Orthorhombic Nb2WRuO8 from first principles

The starting structure is that of RuO2 (P4_2/mnm), with 1/2 of the Ru replaced by Nb and 1/4 of the Ru replaced by W in one ordered arrangement.

r2SCAN: meta-GGA DFT (our DFT code), gave the structure
HSE06: hybrid DFT (our DFT code), at the r2SCAN geometry
PBEsol: plane-wave DFT (our DFT code), relaxed for itself
PET-OMat-S: machine-learned potential, relaxed for itself

Computing times, on virtual CPUs of a shared AMD EPYC server
Method | k-points | One run
r2SCAN (our DFT code) | 7×7×6 | 80 s on 1 CPU
r2SCAN (VASP) | 7×7×6 | not given
PBEsol (our DFT code) | 7×7×6 | 51 s on 1 CPU
r2SCAN+rVV10 (our DFT code) | 7×7×6 | 41 s on 1 CPU
HSE06 (our DFT code) | 7×7×6 | 60 s on 6 CPUs
PET-OMat-S | n/a | under 1 s on 1 CPU
PBEsol+DMFT (w2dynamics) | 8×8×6 | not given
One run is the wall time to compute the 12-atom cell from scratch, at fixed geometry with those k-points, plus any analysis of its bands, orbitals and charges, which differs between methods. DMFT's k-points and times are for primitive cells, which can have fewer atoms, and one run covers its bands and all the iterations of its loop.

HSE06 tends to make a metal's bands too wide and its moments too large, so a GGA is often nearer to measurement. The density of states is a broadened average over interpolated bands, and can be 20% or more from the value at the Fermi level itself.

The crystal is orthorhombic (Cmmm). Its primitive cell in extended XYZ format, in Å:
12
Lattice="3.4532 -3.4331 0 3.4532 3.4331 0 0 0 5.7394" pbc="T T T"
O 5.447 0 0
O 1.46 0 0
O 3.453 1.421 4.215
O 3.453 -1.421 4.215
O 5.392 0 2.87
O 1.515 0 2.87
O 3.453 1.421 1.524
O 3.453 -1.421 1.524
Nb 0 0 4.392
Nb 0 0 1.348
Ru 3.453 0 0
W 3.453 0 2.87

Property | Method and value
Formation energy (eV/atom) | r2SCAN gives −2.253, PBEsol gives −2.125
Volume per atom (Å³) | r2SCAN gives 11.34, PBEsol gives 11.19, PET-OMat-S gives 11.89
Bulk modulus (GPa) | PBEsol gives 263, PET-OMat-S gives 228
Density of states within 0.4 eV of E_F (states/eV per atom) | r2SCAN gives 0.29, HSE06 gives 0.16, PBEsol gives 0.31
Shear modulus (GPa) | PBEsol gives 108, PET-OMat-S gives 69
Debye temperature from elasticity (K) | PBEsol gives 569, PET-OMat-S gives 461
Highest phonon at Γ (cm⁻¹) | PBEsol gives 748, PET-OMat-S gives 835

It has no band gap in r2SCAN, and the states at the Fermi level are mainly Nb d and W d. It has none in HSE06 either. Dynamical mean-field theory (PBEsol+DMFT in w2dynamics; U = 3.1 eV and J = 0.48 eV on Nb d; U = 4.8 eV and J = 0.62 eV on Ru d; a static U of 8 eV on O p) describes the paramagnet at 600 K. Such results depend on U and J, and some true Mott insulators stay metals. The paramagnet is a Fermi liquid. It has a mass enhancement of 1.1 and no large unscreened d moment.

At 0 K, PBEsol finds it unstable, with imaginary vibration at the zone centre (down to 231i cm⁻¹).